Computed properties of LiCaZn4Ga2Al2 (C222)

This crystal was built from CaZn2GaAl (I-4m2) by replacing 50% of the Ca by Li in an ordered pattern.

How was it computed?
The geometry is from r2SCAN (500 eV cutoff) under symmetry constraints. Values from the hybrid HSE06, PBEsol and the machine-learned potential MACE-MPA-0 follow a separate relaxation.

Computing times, on virtual CPUs of a shared Intel Xeon server
Method | k-points | One run
r2SCAN | 6×5×6 | 2.4 min on 1 CPU
PBEsol | 6×5×6 | 89 s on 1 CPU
r2SCAN+D3(BJ) | 6×5×6 | 77 s on 1 CPU
HSE06 | 6×5×6 | 2.5 min on 4 CPUs
MACE-MPA-0 | n/a | under 1 s on 1 CPU
One run is the wall time to compute the 10-atom cell from scratch, at fixed geometry with those k-points, plus any analysis of its bands, orbitals and charges, which differs between methods.

HSE06 tends to make a metal's bands too wide and its moments too large, so a GGA is often nearer to measurement. The density of states is a broadened average over interpolated bands, and can be 20% or more from the value at the Fermi level itself.

What does the calculation predict?
Property | Method and value
Formation energy (eV/atom) | r2SCAN gives −0.196, HSE06 gives −0.158, PBEsol gives −0.174, MACE-MPA-0 gives −0.179
Volume per atom (Å³) | r2SCAN gives 18.19, HSE06 gives 18.72, PBEsol gives 17.92, MACE-MPA-0 gives 18.75
Bulk modulus (GPa) | PBEsol gives 61, MACE-MPA-0 gives 54
Density of states within 0.4 eV of E_F (states/eV per atom) | r2SCAN gives 0.35, HSE06 gives 0.30, PBEsol gives 0.36

It has no band gap in r2SCAN. It has none in HSE06 either.

What is known of its stability?
At 0 K, r2SCAN finds no imaginary vibration at the zone centre.

Where are the atoms?
The crystal is orthorhombic (C222). Its primitive cell in fractional coordinates:
a, b, c = 5.637, 5.564, 6.449 Å; α, β, γ = 90°, 115.91°, 90°
Al 0.5 0.2522 0.5
Al 0 0.7478 0.5
Li 0 0 0
Ca 0.5 0.5 0
Zn 0.8963 0.5 0.7926
Zn 0.3941 0 0.7882
Zn 0.6059 0 0.2118
Zn 0.1037 0.5 0.2074
Ga 0 0.2543 0.5
Ga 0.5 0.7457 0.5